Relaxed structures: LiTa2S4

One point defect at a time was put into a sheet of LiTa2S4: S vacancy (6-fold site); Ta vacancy. The perfect cell has 28 atoms. Its lattice was held, and the atoms relaxed.

A sheet of LiTa2S4, relaxed in PBEsol (GPAW):
28
Lattice="6.638 0 0 -3.319 5.7487 0 0 0 22.42" pbc="T T F"
S 1.66 0.958 6.442
S 4.979 0.958 6.442
S 0 3.832 6.442
S 3.319 3.832 6.442
Ta 0 0 7.97
Ta 3.319 0 7.97
Ta -1.66 2.874 7.97
Ta 1.66 2.874 7.97
S 1.66 0.958 9.55
S 4.979 0.958 9.55
S 0 3.832 9.55
S 3.319 3.832 9.55
Li 0 0 11.21
Li 3.319 0 11.21
Li -1.66 2.874 11.21
Li 1.66 2.874 11.21
S 0 1.916 12.87
S 3.319 1.916 12.87
S -1.66 4.791 12.87
S 1.66 4.791 12.87
Ta 0 0 14.45
Ta 3.319 0 14.45
Ta -1.66 2.874 14.45
Ta 1.66 2.874 14.45
S 0 1.916 15.978
S 3.319 1.916 15.978
S -1.66 4.791 15.978
S 1.66 4.791 15.978

A neutral S vacancy (6-fold site) in a sheet of LiTa2S4, 28-atom cell, relaxed in PBEsol (GPAW):
27
Lattice="6.638 0 0 -3.319 5.7487 0 0 0 22.42" pbc="T T F"
S 1.663 0.956 6.482
S 4.975 0.956 6.482
S 0 3.836 6.482
S 3.319 3.832 6.477
Ta 3.319 0 8.016
Ta 1.661 2.875 8.005
Ta 4.977 2.875 8.005
Ta 3.319 5.747 8.005
S 1.651 0.963 9.592
S 4.987 0.963 9.592
S 0 3.822 9.592
S 3.319 3.832 9.587
Li 3.319 0 11.205
Li 1.663 2.877 11.213
Li 4.975 2.877 11.213
Li 3.319 5.744 11.213
S 3.319 1.904 12.838
S -1.649 4.797 12.838
S 1.649 4.797 12.838
Ta 3.319 0 14.422
Ta 1.663 2.876 14.434
Ta 4.975 2.876 14.434
Ta 3.319 5.745 14.434
S 0 1.916 15.831
S 3.319 1.942 15.947
S -1.682 4.778 15.947
S 1.682 4.778 15.947

A neutral Ta vacancy in a sheet of LiTa2S4, 28-atom cell, relaxed in PBEsol (GPAW):
27
Lattice="6.638 0 0 -3.319 5.7487 0 0 0 22.42" pbc="T T F"
S 0 3.832 6.447
S 1.656 0.956 6.468
S 4.982 0.956 6.468
S 3.319 3.836 6.468
Ta 3.319 0.11 7.93
Ta 1.755 2.819 7.93
Ta 4.883 2.819 7.93
S 0 3.832 9.447
S 1.709 0.987 9.602
S 4.929 0.987 9.602
S 3.319 3.775 9.602
Li 0 0 11.029
Li 3.319 0.063 11.186
Li 1.714 2.843 11.186
Li 4.924 2.843 11.186
S 0 1.914 12.877
S 3.319 1.916 12.915
S -1.662 4.792 12.877
S 1.662 4.792 12.877
Ta 0 0 14.455
Ta -1.649 2.88 14.467
Ta 1.649 2.88 14.467
Ta 0 5.737 14.467
S 0 1.91 15.994
S 3.319 1.916 15.991
S -1.665 4.794 15.994
S 1.665 4.794 15.994
